Relaxed structures: PtPdAgAl

In PtPdAgAl, one Al atom in 8 was replaced by Ge or Cd. All runs used one cell of 32 atoms, in which the atoms and the lattice relaxed.

PtPdAgAl (P4mm), relaxed in r2SCAN:
{"group": "P4mm", "cell": {"a": 2.9, "c": 7.192}, "sites": [["Ag", "1b", 0.5, 0.5, 0.281], ["Al", "1b", 0.5, 0.5, 0.7837], ["Pd", "1a", 0, 0, 0.0009], ["Pt", "1a", 0, 0, 0.5694]]}

PtPdAgAl (P4mm), relaxed in PBEsol:
{"group": "P4mm", "cell": {"a": 2.886, "c": 7.121}, "sites": [["Ag", "1b", 0.5, 0.5, 0.2811], ["Al", "1b", 0.5, 0.5, 0.7845], ["Pd", "1a", 0, 0, 0.0031], ["Pt", "1a", 0, 0, 0.5663]]}

PtPdAgAl (P4mm), relaxed in r2SCAN+SOC:
{"group": "P4mm", "cell": {"a": 2.894, "c": 7.209}, "sites": [["Ag", "1b", 0.5, 0.5, 0.2812], ["Al", "1b", 0.5, 0.5, 0.7837], ["Pd", "1a", 0, 0, 0.001], ["Pt", "1a", 0, 0, 0.5691]]}

Ge substituting for Al in PtPdAgAl (P4mm), 1 in 8, relaxed in r2SCAN:
{"group": "I4mm", "cell": {"a": 8.204, "c": 14.434}, "sites": [["Ag", "2a", 0, 0, 0.1096], ["Ag", "2a", 0, 0, 0.6087], ["Ag", "4b", 0, 0.5, 0.1097], ["Ag", "8c", 0.2498, 0.2498, 0.1096], ["Al", "2a", 0, 0, 0.3585], ["Al", "4b", 0, 0.5, 0.3579], ["Al", "8c", 0.2474, 0.2474, 0.3582], ["Ge", "2a", 0, 0, 0.8569], ["Pd", "8d", 0, 0.25, 0.2494], ["Pd", "8d", 0, 0.2502, 0.7502], ["Pt", "8d", 0, 0.2504, 0.9647], ["Pt", "8d", 0, 0.2504, 0.4658]]}

Ge substituting for Al in PtPdAgAl (P4mm), 1 in 8, relaxed in PBEsol:
{"group": "I4mm", "cell": {"a": 8.159, "c": 14.294}, "sites": [["Ag", "2a", 0, 0, 0.1094], ["Ag", "2a", 0, 0, 0.6089], ["Ag", "4b", 0, 0.5, 0.1096], ["Ag", "8c", 0.2499, 0.2499, 0.1096], ["Al", "2a", 0, 0, 0.358], ["Al", "4b", 0, 0.5, 0.3575], ["Al", "8c", 0.2475, 0.2475, 0.3577], ["Ge", "2a", 0, 0, 0.8565], ["Pd", "8d", 0, 0.25, 0.7491], ["Pd", "8d", 0, 0.2501, 0.2482], ["Pt", "8d", 0, 0.2503, 0.9663], ["Pt", "8d", 0, 0.2504, 0.4674]]}

Ge substituting for Al in PtPdAgAl (P4mm), 1 in 8, relaxed in r2SCAN+SOC:
{"group": "I4mm", "cell": {"a": 8.196, "c": 14.438}, "sites": [["Ag", "2a", 0, 0, 0.1095], ["Ag", "2a", 0, 0, 0.6086], ["Ag", "4b", 0, 0.5, 0.1096], ["Ag", "8c", 0.2499, 0.2499, 0.1095], ["Al", "2a", 0, 0, 0.3585], ["Al", "4b", 0, 0.5, 0.3579], ["Al", "8c", 0.2474, 0.2474, 0.3582], ["Ge", "2a", 0, 0, 0.8571], ["Pd", "8d", 0, 0.25, 0.2493], ["Pd", "8d", 0, 0.2502, 0.7501], ["Pt", "8d", 0, 0.2504, 0.9648], ["Pt", "8d", 0, 0.2504, 0.466]]}

Cd substituting for Al in PtPdAgAl (P4mm), 1 in 8, relaxed in r2SCAN:
{"group": "I4mm", "cell": {"a": 8.251, "c": 14.402}, "sites": [["Ag", "2a", 0, 0, 0.1083], ["Ag", "2a", 0, 0, 0.6121], ["Ag", "4b", 0, 0.5, 0.1079], ["Ag", "8c", 0.2494, 0.2494, 0.1096], ["Al", "2a", 0, 0, 0.3587], ["Al", "4b", 0, 0.5, 0.3599], ["Al", "8c", 0.249, 0.249, 0.8592], ["Cd", "2a", 0, 0, 0.8506], ["Pd", "8d", 0, 0.2474, 0.2503], ["Pd", "8d", 0, 0.2643, 0.7452], ["Pt", "8d", 0, 0.2479, 0.4655], ["Pt", "8d", 0, 0.2567, 0.9688]]}

Cd substituting for Al in PtPdAgAl (P4mm), 1 in 8, relaxed in PBEsol:
{"group": "I4mm", "cell": {"a": 8.201, "c": 14.277}, "sites": [["Ag", "2a", 0, 0, 0.1086], ["Ag", "2a", 0, 0, 0.6114], ["Ag", "4b", 0, 0.5, 0.1082], ["Ag", "8c", 0.2496, 0.2496, 0.1095], ["Al", "2a", 0, 0, 0.3581], ["Al", "4b", 0, 0.5, 0.3592], ["Al", "8c", 0.2484, 0.2484, 0.8586], ["Cd", "2a", 0, 0, 0.852], ["Pd", "8d", 0, 0.2479, 0.2492], ["Pd", "8d", 0, 0.2625, 0.7441], ["Pt", "8d", 0, 0.248, 0.4668], ["Pt", "8d", 0, 0.2567, 0.9706]]}

Cd substituting for Al in PtPdAgAl (P4mm), 1 in 8, relaxed in r2SCAN+SOC:
{"group": "I4mm", "cell": {"a": 8.231, "c": 14.452}, "sites": [["Ag", "2a", 0, 0, 0.1083], ["Ag", "2a", 0, 0, 0.6118], ["Ag", "4b", 0, 0.5, 0.1079], ["Ag", "8c", 0.2494, 0.2494, 0.1095], ["Al", "2a", 0, 0, 0.3588], ["Al", "4b", 0, 0.5, 0.3597], ["Al", "8c", 0.249, 0.249, 0.8591], ["Cd", "2a", 0, 0, 0.8508], ["Pd", "8d", 0, 0.2474, 0.2503], ["Pd", "8d", 0, 0.2639, 0.7451], ["Pt", "8d", 0, 0.2481, 0.4657], ["Pt", "8d", 0, 0.2566, 0.9691]]}
